Orthorhombic Pb3Se4 from first principles

Pb3Se4 was built from Pb3O4 (Pbam) by replacing O by Se.

Method
The geometry is from r2SCAN (VASP, 520 eV cutoff) under symmetry constraints. Single-point runs followed with the hybrid B3PW91 (VASP). Values from PBEsol (VASP) and the machine-learned potential MACE-MPA-0 follow a separate relaxation.

Computing times, on virtual CPUs of a shared Intel Xeon server
Method | k-points | One run
r2SCAN (VASP) | 3×2×6 | 3.7 min on 4 CPUs
PBEsol (VASP) | 3×2×6 | 3.5 min on 2 CPUs
TPSS (VASP) | 3×2×6 | 9.1 min on 1 CPU
B3PW91 (VASP) | 2×1×3 | 3 min on 8 CPUs
MACE-MPA-0 | n/a | under 1 s on 1 CPU
One run is the wall time to compute the 14-atom cell from scratch, at fixed geometry with those k-points, plus any analysis of its bands, orbitals and charges, which differs between methods.

Spin-orbit coupling is left out of the properties listed below, though the crystal holds Pb. Optical values are for the mean permittivity over polarisations, from direct transitions, broadened by 0.1 eV or more, and lack excitons, local fields and phonons. They have a k-mesh of their own (6×4×10), which can leave them a few per cent off. Free electrons have Gaussian fillings of 0.2 eV here, and an assumed damping of 0.1 eV. In tests on known metals, the reflectance of orange or red light was typically 5 points off, but up to 30 in coloured ones such as copper and gold. In tests on known crystals, the index and extinction at 193 nm were typically 0.1 off, and at times 0.6. B3PW91 is Becke's global hybrid of three parameters, with PW91 correlation.

Structure
{"space_group": "Pbam (No. 55)", "abc_angstrom": [8.273, 12.146, 4.259], "angles": [90, 90, 90], "sites": [["Se", "4g", 0.1283, 0.2119, 0], ["Se", "4h", 0.284, 0.4335, 0.5], ["Pb", "2a", 0, 0, 0], ["Pb", "4h", 0.3879, 0.206, 0.5]]}

Stability
At 0 K, MACE-MPA-0 finds a vibration that is very soft or unstable.

Properties
Band gap (eV): r2SCAN gives 0.00, B3PW91 gives 0.48, PBEsol gives 0.00
Formation energy (eV/atom): r2SCAN gives −0.432, PBEsol gives −0.316, MACE-MPA-0 gives −0.340
Volume per atom (Å³): r2SCAN gives 30.57, PBEsol gives 27.99, MACE-MPA-0 gives 31.73
Reflectance at 589 nm (%): r2SCAN gives 29.7, PBEsol gives 41.8
Refractive index at 589 nm: r2SCAN gives 3.20, PBEsol gives 4.22
Extinction coefficient at 193 nm: r2SCAN gives 1.83, PBEsol gives 1.82
Bulk modulus (GPa): MACE-MPA-0 gives 16

It has no band gap in r2SCAN. LMBJ in the program VASP has no result, as it failed a test of convergence.